Relaxed structures: Ga2Al3As3Sb2

One point defect at a time was put into Ga2Al3As3Sb2: Al vacancy (next to 4 Sb); Al-on-Ga antisite (next to 4 As). The perfect cell has 30 atoms. Its lattice was held, and the atoms relaxed.

Ga2Al3As3Sb2 (Imm2), relaxed in r2SCAN:
{"group": "Imm2", "cell": {"a": 4.155, "b": 4.159, "c": 29.289}, "sites": [["Al", "2a", 0, 0, 0.3966], ["Al", "2a", 0, 0, 0.6003], ["Al", "2a", 0, 0, 0.9904], ["As", "2b", 0, 0.5, 0.2562], ["As", "2b", 0, 0.5, 0.4434], ["As", "2b", 0, 0.5, 0.8501], ["Ga", "2a", 0, 0, 0.2093], ["Ga", "2a", 0, 0, 0.8031], ["Sb", "2b", 0, 0.5, 0.0454], ["Sb", "2b", 0, 0.5, 0.6551]]}

A neutral Al vacancy (next to 4 Sb) in Ga2Al3As3Sb2 (Imm2), 30-atom cell, relaxed in r2SCAN:
29
Lattice="4.1547 4.1591 0 8.3093 -4.1591 0 -2.0773 -2.0796 -14.6446" pbc="T T T"
Sb 6.232 -4.159 -13.268
Sb 2.41 -0.031 -13.249
Sb 5.899 0.031 -13.249
Al 4.008 -4.024 -11.69
Al 0.147 -0.135 -11.69
Sb 4.123 -1.757 -10.177
Sb 4.187 1.757 -10.177
Sb 8.309 -2.08 -10.126
Ga 2.077 -2.08 -8.538
Ga 6.186 -2.07 -8.548
Ga 2.123 2.07 -8.548
As 6.232 -4.159 -7.172
As 2.058 0.002 -7.149
As 6.252 -0.002 -7.149
Ga 8.306 -4.15 -5.775
Ga 4.155 0 -5.782
Ga 8.312 -0.009 -5.775
As 4.159 -2.086 -4.393
As 8.309 -2.08 -4.39
As 4.15 2.086 -4.393
Al 6.237 -2.092 -3.022
Al 10.382 -2.067 -3.022
Al 6.232 2.08 -3.02
As 2.076 0.022 -1.66
As 6.234 -0.022 -1.66
As 10.387 0 -1.614
Al 4.155 0 -0.273
Al 0.022 -0.031 -0.245
Al 8.287 0.031 -0.245

A neutral Al vacancy (next to 4 Sb) in Ga2Al3As3Sb2 (Imm2), 30-atom cell, relaxed in PBEsol:
29
Lattice="4.1483 4.1521 0 8.2967 -4.1521 0 -2.0742 -2.0761 -14.6024" pbc="T T T"
Sb 6.223 -4.152 -13.22
Sb 2.461 -0.028 -13.143
Sb 5.836 0.028 -13.143
Al 3.999 -4.021 -11.654
Al 0.15 -0.132 -11.654
Sb 4.118 -1.714 -10.214
Sb 4.179 1.714 -10.214
Sb 8.297 -2.076 -10.096
Ga 2.074 -2.076 -8.56
Ga 6.157 -2.066 -8.543
Ga 2.14 2.066 -8.543
As 6.223 -4.152 -7.169
As 2.058 -0.004 -7.154
As 6.239 0.004 -7.154
Ga 8.295 -4.141 -5.77
Ga 4.148 0 -5.776
Ga 8.299 -0.011 -5.77
As 4.152 -2.085 -4.385
As 8.297 -2.076 -4.382
As 4.144 2.085 -4.385
Al 6.228 -2.091 -3.005
Al 10.366 -2.062 -3.005
Al 6.223 2.076 -3
As 2.081 0.023 -1.634
As 6.215 -0.023 -1.634
As 10.371 0 -1.589
Al 0.027 -0.048 -0.221
Al 4.148 0 -0.222
Al 8.269 0.048 -0.221

A neutral Al-on-Ga antisite (next to 4 As) in Ga2Al3As3Sb2 (Imm2), 30-atom cell, relaxed in r2SCAN:
30
Lattice="4.1547 4.1591 0 8.3093 -4.1591 0 -2.0773 -2.0796 -14.6446" pbc="T T T"
Sb 6.232 -4.159 -13.316
Sb 2.077 0 -13.316
Sb 6.232 0 -13.316
Al 4.155 -4.158 -11.707
Al 0 -0.001 -11.707
Al 4.155 0 -11.707
Sb 0 -2.081 -10.1
Sb 4.155 -2.079 -10.1
Sb 8.309 -2.08 -10.102
Ga 2.077 -2.08 -8.513
Ga 6.234 -2.077 -8.514
Ga 2.076 2.077 -8.514
As 6.232 -4.159 -7.141
As 2.077 0 -7.135
As 6.232 0 -7.135
Ga 8.307 -4.156 -5.768
Al 4.155 0 -5.764
Ga 8.312 -0.003 -5.768
As 4.154 -2.079 -4.394
As 8.309 -2.08 -4.388
As 4.155 2.079 -4.394
Al 6.23 -2.081 -3.029
Al 2.08 2.081 -3.029
Al 6.232 2.08 -3.029
As 2.078 0 -1.658
As 6.231 0 -1.658
As 10.387 0 -1.658
Al 0 0 -0.281
Al 4.155 0 -0.281
Al 8.309 0 -0.281

A neutral Al-on-Ga antisite (next to 4 As) in Ga2Al3As3Sb2 (Imm2), 30-atom cell, relaxed in PBEsol:
30
Lattice="4.1483 4.1521 0 8.2967 -4.1521 0 -2.0742 -2.0761 -14.6024" pbc="T T T"
Sb 6.223 -4.152 -13.277
Sb 2.074 0 -13.276
Sb 6.223 0 -13.276
Al 4.148 -4.151 -11.672
Al 0 -0.001 -11.672
Al 4.148 0 -11.672
Sb 0 -2.077 -10.068
Sb 4.148 -2.075 -10.068
Sb 8.297 -2.076 -10.071
Ga 2.074 -2.076 -8.487
Ga 6.224 -2.074 -8.488
Ga 2.072 2.074 -8.488
As 6.223 -4.152 -7.122
As 2.071 0 -7.116
As 6.225 0 -7.116
Ga 8.293 -4.148 -5.752
Ga 8.3 -0.004 -5.752
Al 4.148 0 -5.748
As 4.148 -2.079 -4.384
As 8.297 -2.076 -4.379
As 4.149 2.079 -4.384
Al 6.22 -2.077 -3.021
Al 2.076 2.077 -3.021
Al 6.223 2.076 -3.021
As 2.075 0 -1.654
As 6.221 0 -1.654
As 10.371 0 -1.653
Al 0 0 -0.28
Al 4.148 0 -0.279
Al 8.296 0 -0.28
